Trigonal CdHgZn6S8 from first principles

The starting structure is that of ZnS (P6_3mc), with 1/8 of the Zn replaced by Cd and 1/8 of the Zn replaced by Hg in one ordered arrangement.

Method
The geometry is from PBEsol (VASP, 450 eV cutoff) under symmetry constraints. Single-point runs followed with the hybrid HSE06@PBE (GPAW). Values from the machine-learned potential PET-OMAD-S follow a separate relaxation.

Computing times, on virtual CPUs of a shared server
Method | k-points | One run
PBEsol (VASP) | 7×7×1 | not given
GLLB-SC (GPAW) | 7×7×1 | 1.9 min on 2 CPUs
HSE06@PBE (GPAW) | 4×4×1 | 3.1 min on 4 CPUs
PET-OMAD-S | n/a | under 1 s on 1 CPU
One run is the wall time to compute the 16-atom cell from scratch, at fixed geometry with those k-points, plus any analysis of its bands, orbitals and charges, which differs between methods.

Spin-orbit coupling is left out of the properties listed below, though the crystal holds Hg. The formation energy's elemental references include the S8 molecule.

Structure
data_CdHgZn6S8
_symmetry_space_group_name_H-M 'P3m1'
_symmetry_Int_Tables_number 156
_cell_length_a 3.857
_cell_length_b 3.857
_cell_length_c 25.586
_cell_angle_alpha 90
_cell_angle_beta 90
_cell_angle_gamma 120
loop_
_atom_site_label
_atom_site_fract_x
_atom_site_fract_y
_atom_site_fract_z
S1 0.6667 0.3333 0.4521
S2 0.3333 0.6667 0.2132
S3 0 0 0.3328
S4 0 0 0.0932
S5 0.6667 0.3333 0.9736
S6 0.3333 0.6667 0.7342
S7 0 0 0.8536
S8 0 0 0.5914
Zn1 0.6667 0.3333 0.3618
Zn2 0.3333 0.6667 0.1225
Zn3 0 0 0.2423
Zn4 0 0 0.0027
Zn5 0.6667 0.3333 0.8829
Zn6 0 0 0.763
Cd1 0 0 0.494
Hg1 0.3333 0.6667 0.6366

Properties
Method | Band gap (eV) | Formation energy (eV/atom) | Volume per atom (Å³) | Bulk modulus (GPa)
PBEsol | 0.82 | −0.685 | 20.60 | n/a
HSE06@PBE | 1.84 | n/a | n/a | n/a
PET-OMAD-S | n/a | −0.701 | 20.57 | 70

In PBEsol the gap is direct; the valence edge is mainly S p.

Stability
At 0 K, PBEsol finds no imaginary vibration at the zone centre.